Relaxed structures: ZnGeCSe

Films of ZnGeCSe with (11-20) faces were cut to different thicknesses. Each has the bulk's composition, and bare surfaces. Indices refer to the conventional cell of the ordered crystal (R3m). The in-plane lattice was held at the bulk's, and all atoms relaxed.

ZnGeCSe (R3m), relaxed in PBE (GPAW):
{"group": "R3m", "cell": {"a": 3.526, "c": 18.881}, "sites": [["C", "3a", 0, 0, 0.1262], ["Ge", "3a", 0, 0, 0.4867], ["Se", "3a", 0, 0, 0.6183], ["Zn", "3a", 0, 0, 0.0188]]}

The (11-20) surface of ZnGeCSe (R3m), 3.5 Å film, relaxed in PBE (GPAW):
8
Lattice="6.6147 0 0 -1.8799 5.8113 0 0 0 14.7632" pbc="T T F"
Se 5.322 0.747 6.064
C 1.154 3.799 6.805
Zn -0.587 2.905 7.035
Ge 1.456 5.625 7.137
Ge 2.396 2.72 7.626
Zn -1.527 5.81 7.728
C 2.094 0.893 7.958
Se 4.382 3.652 8.699

The (11-20) surface of ZnGeCSe (R3m), 5.3 Å film, relaxed in PBE (GPAW):
12
Lattice="6.6147 0 0 -1.8799 5.8113 0 0 0 16.5263" pbc="T T F"
Se 5.49 0.566 6.063
Zn -0.422 2.738 6.652
Ge 1.162 5.725 6.709
C 1.014 3.851 7.499
Zn 0.196 0.328 8.263
C 2.231 0.868 8.263
Ge 2.446 2.765 8.263
Se 4.555 3.693 8.263
C 1.014 3.851 9.028
Ge 1.162 5.725 9.817
Zn -0.422 2.738 9.874
Se 5.49 0.566 10.463

The (11-20) surface of ZnGeCSe (R3m), 7.1 Å film, relaxed in PBE (GPAW):
16
Lattice="6.6147 0 0 -1.8799 5.8113 0 0 0 18.2895" pbc="T T F"
Se 5.399 0.607 5.915
Zn -0.487 2.819 6.609
C 1.238 3.755 6.772
Ge 1.399 5.633 6.952
Zn 0.231 0.187 8.012
C 2.195 0.835 8.238
Ge 2.097 2.89 8.267
Se 4.5 3.614 8.256
Se 5.44 0.708 10.034
Ge 1.157 5.796 10.022
C 1.255 3.741 10.051
Zn -0.708 3.092 10.278
Ge 2.339 2.728 11.337
C 2.178 0.849 11.518
Zn -1.427 5.724 11.681
Se 4.459 3.512 12.374
